Mg2OsGa3 (R-3m)

This crystal was modelled from Mg2RuGa3 (R-3m) by replacing Ru by Mn, then replacing Mn by Os.

The geometry is from r2SCAN (our DFT code, 500 eV cutoff) under symmetry constraints. Single-point runs followed with the hybrid HSE06 (our DFT code). Values from PBEsol (our DFT code) and the machine-learned potential SevenNet-l3i5 follow a separate relaxation.

Computing times, on virtual CPUs of a shared AMD EPYC server
Method | k-points | One run
r2SCAN (our DFT code) | 7×7×7 | 80 s on 1 CPU
r2SCAN (GPAW) | 7×7×7 | not given
PBEsol (our DFT code) | 7×7×7 | 49 s on 1 CPU
r2SCAN+rVV10 (our DFT code) | 7×7×7 | 56 s on 1 CPU
HSE06 (our DFT code) | 7×7×7 | 94 s on 12 CPUs
SevenNet-l3i5 | n/a | under 1 s on 1 CPU
One run is the wall time to compute the 12-atom cell from scratch, at fixed geometry with those k-points, plus any analysis of its bands, orbitals and charges, which differs between methods.

HSE06 tends to make a metal's bands too wide and its moments too large, so a GGA is often nearer to measurement. The density of states is a broadened average over interpolated bands, and can be 20% or more from the value at the Fermi level itself.

{"space_group": "R-3m (No. 166, hexagonal axes)", "abc_angstrom": [5.241, 5.241, 12.423], "angles": [90, 90, 120], "sites": [["Mg", "6c", 0, 0, 0.3692], ["Ga", "9d", 0, 0.5, 0.5], ["Os", "3a", 0, 0, 0]]}

At 0 K, PBEsol finds no imaginary vibration at the zone centre.

Formation energy (eV/atom): r2SCAN gives −0.213, PBEsol gives −0.195, SevenNet-l3i5 gives −0.241
Volume per atom (Å³): r2SCAN gives 16.42, PBEsol gives 16.34, SevenNet-l3i5 gives 16.80
Bulk modulus (GPa): PBEsol gives 111, SevenNet-l3i5 gives 110
Density of states within 0.4 eV of E_F (states/eV per atom): r2SCAN gives 0.37, HSE06 gives 0.31, PBEsol gives 0.39
Shear modulus (GPa): PBEsol gives 65, SevenNet-l3i5 gives 29
Debye temperature from elasticity (K): PBEsol gives 381, SevenNet-l3i5 gives 261

It has no band gap in r2SCAN, and the states at the Fermi level are mainly Os d and Ga p. It has none in HSE06 either.